HfZr7N8 (I4/mmm)

The starting structure is that of ZrN (Fm-3m), with 1/8 of the Zr replaced by Hf in one ordered arrangement.

The geometry is from PBE (Quantum ESPRESSO, 45 Ry cutoff) under symmetry constraints. Values from the machine-learned potential PET-OMat-S follow a separate relaxation.

Computing times, on virtual CPUs of a shared server
Method | k-points | One run
PBE (Quantum ESPRESSO) | 7×7×7 | 2.8 min on 8 CPUs
PET-OMat-S | n/a | under 1 s on 1 CPU
One run is the wall time to compute the 16-atom cell from scratch, at fixed geometry with those k-points, plus any analysis of its bands, orbitals and charges, which differs between methods.

The density of states is a broadened average over interpolated bands, and can be 20% or more from the value at the Fermi level itself. The k-mesh alone can make changes of about 3% in the density of states, so its trend here is hardly resolved.

Property | PBE | PET-OMat-S
Formation energy (eV/atom) | −1.761 | −1.815
Volume per atom (Å³) | 12.07 | 12.07
Bulk modulus (GPa) | n/a | 240
Density of states within 0.4 eV of E_F (states/eV per atom) | 0.32 | n/a

It has no band gap in PBE, and the states at the Fermi level are mainly Zr d.

At 0 K, PET-OMat-S finds no imaginary vibration in a supercell of 64 atoms.

The crystal is tetragonal (I4/mmm). Its primitive cell in extended XYZ format, in Å:
16
Lattice="0 0 4.5861 -4.5861 0 0 2.293 -9.1806 2.293" pbc="T T T"
N 0 -2.264 4.586
N -2.293 -2.298 2.293
N 0 -4.59 2.293
N -2.293 -6.917 2.293
N -2.293 0 0
N -2.293 -4.59 4.586
N 0 -6.883 4.586
N 0 0 2.293
Zr -2.293 -4.595 2.293
Zr 0 -4.586 4.586
Zr -2.293 -6.879 4.586
Zr -2.293 0 2.293
Zr 0 -2.302 2.293
Zr 0 -6.879 2.293
Zr -2.293 -2.302 4.586
Hf 0 0 0